Relaxed structures: Rb3TaTe4

Biaxial strain was applied to Rb3TaTe4 in the (001) plane. Positive strain is tensile. Indices refer to the conventional cell of the ordered crystal (I-43m). The atoms and the rest of the lattice relaxed, so that the only stress is the imposed one.

Rb3TaTe4 (I-43m), unstable to distortion according to a learned potential, relaxed in MS1 (VASP):
{"group": "I-43m", "cell": {"a": 8.984}, "sites": [["Rb", "6b", 0, 0, 0.5], ["Ta", "2a", 0, 0, 0], ["Te", "8c", 0.1685, 0.1685, 0.8315]]}

Rb3TaTe4 (I-43m), +1.2% biaxial strain in the (001) plane, relaxed in HSE06 (VASP):
{"group": "I-42m", "cell": {"a": 9.026, "c": 8.884}, "sites": [["Rb", "2b", 0, 0, 0.5], ["Rb", "4c", 0, 0.5, 0], ["Ta", "2a", 0, 0, 0], ["Te", "8i", 0.168, 0.168, 0.8312]]}

Rb3TaTe4 (I-43m), +1.2% biaxial strain in the (001) plane, relaxed in PBEsol (VASP):
{"group": "I-42m", "cell": {"a": 8.819, "c": 8.68}, "sites": [["Rb", "2b", 0, 0, 0.5], ["Rb", "4c", 0, 0.5, 0], ["Ta", "2a", 0, 0, 0], ["Te", "8i", 0.1722, 0.1722, 0.8274]]}

Rb3TaTe4 (I-43m), +1.2% biaxial strain in the (001) plane, relaxed in r2SCAN (VASP):
{"group": "I-42m", "cell": {"a": 8.978, "c": 8.839}, "sites": [["Rb", "2b", 0, 0, 0.5], ["Rb", "4c", 0, 0.5, 0], ["Ta", "2a", 0, 0, 0], ["Te", "8i", 0.1697, 0.1697, 0.8297]]}

Rb3TaTe4 (I-43m), +1.2% biaxial strain in the (001) plane, relaxed in MS1 (VASP):
{"group": "I-42m", "cell": {"a": 9.092, "c": 8.95}, "sites": [["Rb", "2b", 0, 0, 0.5], ["Rb", "4c", 0, 0.5, 0], ["Ta", "2a", 0, 0, 0], ["Te", "8i", 0.1672, 0.1672, 0.832]]}

Rb3TaTe4 (I-43m), +2.4% biaxial strain in the (001) plane, relaxed in HSE06 (VASP):
{"group": "I-42m", "cell": {"a": 9.133, "c": 8.857}, "sites": [["Rb", "2b", 0, 0, 0.5], ["Rb", "4c", 0, 0.5, 0], ["Ta", "2a", 0, 0, 0], ["Te", "8i", 0.1666, 0.1666, 0.8318]]}

Rb3TaTe4 (I-43m), +2.4% biaxial strain in the (001) plane, relaxed in PBEsol (VASP):
{"group": "I-42m", "cell": {"a": 8.923, "c": 8.652}, "sites": [["Rb", "2b", 0, 0, 0.5], ["Rb", "4c", 0, 0.5, 0], ["Ta", "2a", 0, 0, 0], ["Te", "8i", 0.171, 0.171, 0.8281]]}

Rb3TaTe4 (I-43m), +2.4% biaxial strain in the (001) plane, relaxed in r2SCAN (VASP):
{"group": "I-42m", "cell": {"a": 9.085, "c": 8.81}, "sites": [["Rb", "2b", 0, 0, 0.5], ["Rb", "4c", 0, 0.5, 0], ["Ta", "2a", 0, 0, 0], ["Te", "8i", 0.1683, 0.1683, 0.8303]]}

Rb3TaTe4 (I-43m), +2.4% biaxial strain in the (001) plane, relaxed in MS1 (VASP):
{"group": "I-42m", "cell": {"a": 9.199, "c": 8.92}, "sites": [["Rb", "2b", 0, 0, 0.5], ["Rb", "4c", 0, 0.5, 0], ["Ta", "2a", 0, 0, 0], ["Te", "8i", 0.1659, 0.1659, 0.8325]]}

Rb3TaTe4 (I-43m), +3.6% biaxial strain in the (001) plane, relaxed in HSE06 (VASP):
{"group": "I-42m", "cell": {"a": 9.24, "c": 8.833}, "sites": [["Rb", "2b", 0, 0, 0.5], ["Rb", "4c", 0, 0.5, 0], ["Ta", "2a", 0, 0, 0], ["Te", "8i", 0.1652, 0.1652, 0.8322]]}

Rb3TaTe4 (I-43m), +3.6% biaxial strain in the (001) plane, relaxed in PBEsol (VASP):
{"group": "I-42m", "cell": {"a": 9.028, "c": 8.626}, "sites": [["Rb", "2b", 0, 0, 0.5], ["Rb", "4c", 0, 0.5, 0], ["Ta", "2a", 0, 0, 0], ["Te", "8i", 0.1696, 0.1696, 0.8288]]}

Rb3TaTe4 (I-43m), +3.6% biaxial strain in the (001) plane, relaxed in r2SCAN (VASP):
{"group": "I-42m", "cell": {"a": 9.191, "c": 8.784}, "sites": [["Rb", "2b", 0, 0, 0.5], ["Rb", "4c", 0, 0.5, 0], ["Ta", "2a", 0, 0, 0], ["Te", "8i", 0.167, 0.167, 0.8309]]}

Rb3TaTe4 (I-43m), +3.6% biaxial strain in the (001) plane, relaxed in MS1 (VASP):
{"group": "I-42m", "cell": {"a": 9.307, "c": 8.893}, "sites": [["Rb", "2b", 0, 0, 0.5], ["Rb", "4c", 0, 0.5, 0], ["Ta", "2a", 0, 0, 0], ["Te", "8i", 0.1645, 0.1645, 0.8329]]}

Rb3TaTe4 (I-43m), +3.6% biaxial strain in the (001) plane, other dimensions held, relaxed in HSE06 (VASP):
{"group": "I-42m", "cell": {"a": 9.24, "c": 8.918}, "sites": [["Rb", "2b", 0, 0, 0.5], ["Rb", "4c", 0, 0.5, 0], ["Ta", "2a", 0, 0, 0], ["Te", "8i", 0.1649, 0.1649, 0.8329]]}

Rb3TaTe4 (I-43m), +3.6% biaxial strain in the (001) plane, other dimensions held, relaxed in PBEsol (VASP):
{"group": "I-42m", "cell": {"a": 9.028, "c": 8.714}, "sites": [["Rb", "2b", 0, 0, 0.5], ["Rb", "4c", 0, 0.5, 0], ["Ta", "2a", 0, 0, 0], ["Te", "8i", 0.1691, 0.1691, 0.8295]]}

Rb3TaTe4 (I-43m), +3.6% biaxial strain in the (001) plane, other dimensions held, relaxed in r2SCAN (VASP):
{"group": "I-42m", "cell": {"a": 9.191, "c": 8.872}, "sites": [["Rb", "2b", 0, 0, 0.5], ["Rb", "4c", 0, 0.5, 0], ["Ta", "2a", 0, 0, 0], ["Te", "8i", 0.1666, 0.1666, 0.8316]]}

Rb3TaTe4 (I-43m), +3.6% biaxial strain in the (001) plane, other dimensions held, relaxed in MS1 (VASP):
{"group": "I-42m", "cell": {"a": 9.307, "c": 8.984}, "sites": [["Rb", "2b", 0, 0, 0.5], ["Rb", "4c", 0, 0.5, 0], ["Ta", "2a", 0, 0, 0], ["Te", "8i", 0.1641, 0.1641, 0.8337]]}
